Relaxed structures from a DFT study of interstitial F in CdS (F-43m)

They can include metastable forms and reference structures, such as a clean host or a free molecule. Learned potentials proposed many of the starting structures, and made any amorphous part.

A periodic cell (Cd27FS27, charge +1), relaxed in HSE06:
55
Lattice="-8.8163 0 8.8163 0 8.8163 8.8163 -8.8163 8.8163 0" pbc="T T T"
Cd -2.959 5.898 2.963
F -6.372 7.702 4
S -4.442 4.398 4.403
S -10.308 10.277 4.381
S -7.672 6.96 4.776
Cd -2.943 2.948 5.855
Cd -2.962 8.774 5.85
Cd -8.941 8.951 5.989
Cd -5.809 5.604 6.126
S -10.272 7.287 7.327
S -4.444 7.316 7.335
S -13.214 10.274 7.33
S -7.32 10.296 7.321
S -10.284 13.222 7.318
S -7.446 4.282 7.443
Cd -11.672 8.834 8.738
Cd -14.693 5.917 8.775
Cd -2.947 5.867 8.788
Cd -5.904 8.801 8.81
Cd -0.018 8.792 8.775
Cd -14.676 11.732 8.815
Cd -2.973 11.742 8.818
Cd -8.794 11.783 8.777
Cd -8.859 5.848 8.876
S -13.143 7.355 10.198
S -10.255 10.3 10.249
S -10.343 4.383 10.309
S -7.363 7.328 10.27
S -16.213 10.291 10.256
S -4.445 10.262 10.28
S -13.218 13.207 10.273
S -7.323 13.236 10.256
S -10.312 16.156 10.264
Cd -14.26 9.256 11.32
Cd -8.945 14.567 11.613
Cd -5.882 5.878 11.725
Cd -8.819 8.819 11.727
Cd -2.977 8.808 11.742
Cd -5.906 11.741 11.746
Cd -11.672 11.817 11.725
Cd -8.833 2.967 11.761
S -10.286 7.348 13.205
S -7.364 10.271 13.213
S -13.14 10.363 13.217
S -16.167 13.227 13.201
S -13.242 16.148 13.21
S -10.277 13.219 13.271
Cd -8.819 5.886 14.67
Cd -5.879 8.828 14.672
Cd -8.859 11.67 14.702
Cd -14.693 11.795 14.656
Cd -11.81 14.692 14.685
S -16.168 16.166 16.135
S -10.345 10.238 16.169
S -13.238 13.214 16.163

A periodic cell (Cd27FS27, charge -1), relaxed in HSE06:
55
Lattice="-8.8163 0 8.8163 0 8.8163 8.8163 -8.8163 8.8163 0" pbc="T T T"
Cd -0.016 0.021 0.014
Cd -2.947 2.948 0.033
Cd -5.903 5.905 0.036
Cd -2.944 0.038 2.948
Cd -0.035 2.948 2.949
Cd -8.806 5.904 2.944
Cd -5.902 8.814 2.946
Cd -5.891 2.951 2.951
Cd -2.953 5.894 2.953
S -4.422 4.414 4.426
S -7.363 7.359 4.433
S -10.296 10.291 4.434
Cd -5.901 0.04 5.903
Cd -8.807 2.949 5.899
Cd -2.951 2.953 5.897
Cd -5.894 5.897 5.897
Cd -0.036 5.903 5.903
Cd -8.835 8.831 5.934
Cd -2.946 8.813 5.901
S -10.335 7.319 7.332
S -7.333 10.32 7.339
S -7.363 4.425 7.368
S -4.428 7.358 7.367
S -13.23 10.29 7.369
S -10.295 13.224 7.367
Cd -5.9 2.947 8.811
Cd -8.832 5.933 8.836
Cd -2.942 5.904 8.81
Cd -11.735 8.831 8.834
Cd -5.931 8.829 8.838
Cd -8.832 11.737 8.835
S -13.233 13.232 10.186
S -10.299 4.421 10.301
S -7.324 7.316 10.342
S -13.233 7.357 10.302
S -16.182 10.291 10.299
S -10.327 10.32 10.333
S -4.426 10.29 10.298
S -7.361 13.225 10.3
S -10.293 16.178 10.298
Cd -8.829 8.829 11.737
Cd -11.865 11.872 11.868
Cd -14.604 14.609 11.873
S -10.298 7.356 13.235
S -13.239 10.184 13.241
S -7.362 10.291 13.232
S -16.289 13.233 13.248
F -13.235 13.241 13.239
S -10.183 13.235 13.238
S -13.238 16.289 13.244
Cd -14.612 11.867 14.615
Cd -11.868 14.612 14.61
S -10.295 10.292 16.181
S -16.182 16.177 16.184
S -13.244 13.235 16.293

A periodic cell (Cd27FS27, charge +1), relaxed in DD-RSH-CAM:
55
Lattice="-8.8163 0 8.8163 0 8.8163 8.8163 -8.8163 8.8163 0" pbc="T T T"
Cd -2.953 5.889 2.954
F -6.412 7.692 3.989
S -4.442 4.405 4.401
S -10.304 10.284 4.372
S -7.652 6.98 4.754
Cd -2.943 2.949 5.852
Cd -2.952 8.78 5.854
Cd -8.941 8.958 5.988
Cd -5.803 5.618 6.122
S -10.273 7.29 7.324
S -4.44 7.329 7.334
S -13.212 10.282 7.33
S -7.311 10.293 7.324
S -10.288 13.222 7.324
S -7.443 4.289 7.438
Cd -11.684 8.826 8.742
Cd -2.941 5.878 8.789
Cd -5.9 8.8 8.824
Cd -14.686 11.73 8.818
Cd -2.969 11.739 8.816
Cd -8.791 11.779 8.781
Cd -8.853 5.855 8.874
S -13.151 7.336 10.197
S -10.262 10.3 10.247
S -10.339 4.384 10.3
S -7.364 7.33 10.281
S -16.216 10.284 10.262
S -4.435 10.268 10.281
S -13.215 13.211 10.264
S -7.315 13.232 10.263
S -10.303 16.168 10.266
Cd -14.28 9.218 11.346
Cd -8.948 14.561 11.61
Cd -5.875 5.876 11.73
Cd -8.826 8.82 11.735
Cd -2.972 8.808 11.743
Cd -11.688 11.807 11.727
Cd -8.831 2.973 11.755
Cd -5.899 11.735 11.753
S -10.291 7.343 13.205
S -7.362 10.27 13.215
S -13.152 10.353 13.227
S -16.17 13.234 13.202
S -13.238 16.152 13.211
S -10.283 13.215 13.265
Cd -8.822 5.886 14.671
Cd -5.875 8.826 14.674
Cd -8.855 11.676 14.697
Cd -14.696 11.797 14.659
Cd -11.808 14.688 14.685
S -16.167 16.166 16.131
S -10.338 10.246 16.168
S -13.233 13.212 16.163
Cd -8.832 8.795 17.584
Cd -14.698 14.721 17.583

A periodic cell (Cd27FS27, charge -1), relaxed in DD-RSH-CAM:
55
Lattice="-8.8163 0 8.8163 0 8.8163 8.8163 -8.8163 8.8163 0" pbc="T T T"
Cd -0.016 0.021 0.014
Cd -2.946 2.948 0.033
Cd -5.903 5.905 0.036
Cd -2.944 0.037 2.948
Cd -0.035 2.948 2.949
Cd -8.806 5.904 2.944
Cd -5.902 8.814 2.946
Cd -5.891 2.951 2.951
Cd -2.953 5.894 2.953
S -4.422 4.415 4.426
S -7.363 7.36 4.434
S -10.295 10.291 4.435
Cd -5.901 0.039 5.903
Cd -8.807 2.948 5.899
Cd -2.951 2.952 5.897
Cd -5.894 5.897 5.897
Cd -0.036 5.903 5.904
Cd -8.835 8.831 5.935
Cd -2.945 8.812 5.901
S -10.342 7.313 7.326
S -7.326 10.328 7.332
S -7.364 4.426 7.368
S -4.428 7.359 7.367
S -13.229 10.29 7.369
S -10.295 13.224 7.368
Cd -5.9 2.947 8.811
Cd -8.832 5.934 8.836
Cd -2.942 5.904 8.811
Cd -11.733 8.831 8.834
Cd -5.932 8.829 8.837
Cd -8.831 11.734 8.835
S -13.234 13.233 10.185
S -10.298 4.422 10.301
S -7.318 7.31 10.349
S -13.232 7.358 10.301
S -16.182 10.291 10.298
S -10.334 10.327 10.34
S -4.427 10.29 10.297
S -7.361 13.224 10.299
S -10.292 16.179 10.297
Cd -8.829 8.829 11.735
Cd -11.874 11.88 11.878
Cd -14.596 14.6 11.882
S -10.298 7.356 13.234
S -13.239 10.184 13.241
S -7.363 10.291 13.232
S -16.29 13.233 13.247
F -13.235 13.241 13.239
S -10.182 13.235 13.238
S -13.238 16.29 13.244
Cd -14.603 11.876 14.606
Cd -11.877 14.602 14.601
S -10.295 10.292 16.181
S -16.182 16.178 16.184
S -13.244 13.235 16.294
